Relaxed structures: In3Ga2P3As2

Biaxial strain was applied to In3Ga2P3As2 in the (001) plane. Positive strain is tensile. Indices refer to the conventional cell of the ordered crystal (Imm2). On the tetragonal axes of the simpler crystal in which P and As aren't told apart, (001) is of the type {001}. The atoms and the rest of the lattice relaxed, so that the only stress is the imposed one.

In3Ga2P3As2 (Imm2), -0.5% biaxial strain in the (001) plane, relaxed in PBEsol (VASP):
{"group": "Imm2", "cell": {"a": 4.058, "b": 4.069, "c": 29.201}, "sites": [["As", "2b", 0, 0.5, 0.3479], ["As", "2b", 0, 0.5, 0.9585], ["Ga", "2a", 0, 0, 0.0057], ["Ga", "2a", 0, 0, 0.197], ["In", "2a", 0, 0, 0.4029], ["In", "2a", 0, 0, 0.6015], ["In", "2a", 0, 0, 0.7927], ["P", "2b", 0, 0.5, 0.1534], ["P", "2b", 0, 0.5, 0.5496], ["P", "2b", 0, 0.5, 0.7409]]}

In3Ga2P3As2 (Imm2), +0.5% biaxial strain in the (001) plane, relaxed in PBEsol (VASP):
{"group": "Imm2", "cell": {"a": 4.099, "b": 4.109, "c": 28.902}, "sites": [["As", "2a", 0, 0, 0.3479], ["As", "2a", 0, 0, 0.9585], ["Ga", "2b", 0, 0.5, 0.0058], ["Ga", "2b", 0, 0.5, 0.197], ["In", "2b", 0, 0.5, 0.4029], ["In", "2b", 0, 0.5, 0.6015], ["In", "2b", 0, 0.5, 0.7926], ["P", "2a", 0, 0, 0.1534], ["P", "2a", 0, 0, 0.5497], ["P", "2a", 0, 0, 0.7408]]}

In3Ga2P3As2 (Imm2), +1% biaxial strain in the (001) plane, relaxed in PBEsol (VASP):
{"group": "Imm2", "cell": {"a": 4.119, "b": 4.13, "c": 28.751}, "sites": [["As", "2b", 0, 0.5, 0.3478], ["As", "2b", 0, 0.5, 0.9585], ["Ga", "2a", 0, 0, 0.0058], ["Ga", "2a", 0, 0, 0.197], ["In", "2a", 0, 0, 0.4029], ["In", "2a", 0, 0, 0.6015], ["In", "2a", 0, 0, 0.7926], ["P", "2b", 0, 0.5, 0.1534], ["P", "2b", 0, 0.5, 0.5497], ["P", "2b", 0, 0.5, 0.7408]]}

In3Ga2P3As2 (Imm2), +1% biaxial strain in the (001) plane, other dimensions held, relaxed in PBEsol (VASP):
{"group": "Imm2", "cell": {"a": 4.119, "b": 4.13, "c": 29.052}, "sites": [["As", "2b", 0, 0.5, 0.3479], ["As", "2b", 0, 0.5, 0.9584], ["Ga", "2a", 0, 0, 0.0057], ["Ga", "2a", 0, 0, 0.197], ["In", "2a", 0, 0, 0.4029], ["In", "2a", 0, 0, 0.6015], ["In", "2a", 0, 0, 0.7927], ["P", "2b", 0, 0.5, 0.1533], ["P", "2b", 0, 0.5, 0.5497], ["P", "2b", 0, 0.5, 0.7409]]}
